Computed properties of Ir2NiSi6 (I4/mmm)

This crystal was modelled from Co2NiSi6 (I4/mmm; itself made from CoSi2 by substitution) by replacing Co by Ir.

How was it computed?
Our DFT code relaxed the cell in PBEsol, with our DFT code's soft PAW datasets, plane waves to 420 eV, Gaussian smearing of 0.1 eV. A copy was also relaxed with the machine-learned potential PET-OMat-S, r2SCAN (our DFT code) and PBE (VASP).

Computing times, on virtual CPUs of a shared Intel Xeon (Granite Rapids) server
Method | k-points | One run
PBEsol (our DFT code) | 8×8×8 | 60 s on 1 CPU
PBE (VASP) | 8×8×8 | not given
r2SCAN (our DFT code) | 8×8×8 | 44 s on 1 CPU
PET-OMat-S | n/a | under 1 s on 1 CPU
One run is the wall time to compute the 9-atom cell from scratch, at fixed geometry with those k-points, plus any analysis of its bands, orbitals and charges, which differs between methods.

The density of states is a broadened average over interpolated bands, and can be 20% or more from the value at the Fermi level itself. The properties listed below are for a state with no moment on Ni.

Where are the atoms?
The crystal is tetragonal, I4/mmm (No. 139), with a = 3.934 Å, c = 16.845 Å. Its sites are Si 8g (0, 1/2, 0.0773), 4d (0, 1/2, 1/4); Ir 4e (0, 0, 0.3387); Ni 2a (0, 0, 0).

What does the calculation predict?
Property | PBEsol | PET-OMat-S | r2SCAN | PBE
Formation energy (eV/atom) | −0.541 | −0.457 | −0.490 | −0.470
Volume per atom (Å³) | 14.48 | 14.85 | 14.50 | 14.86
Bulk modulus (GPa) | 185 | 167 | n/a | n/a
Density of states at E_F (states/eV per atom) | 0.27 | n/a | 0.25 | 0.28
Shear modulus (GPa) | 40 | 36 | n/a | n/a
Highest phonon at Γ (cm⁻¹) | 404 | 378 | n/a | n/a

It has no band gap in PBEsol.

What is known of its stability?
At 0 K, PBEsol finds no imaginary vibration at the zone centre.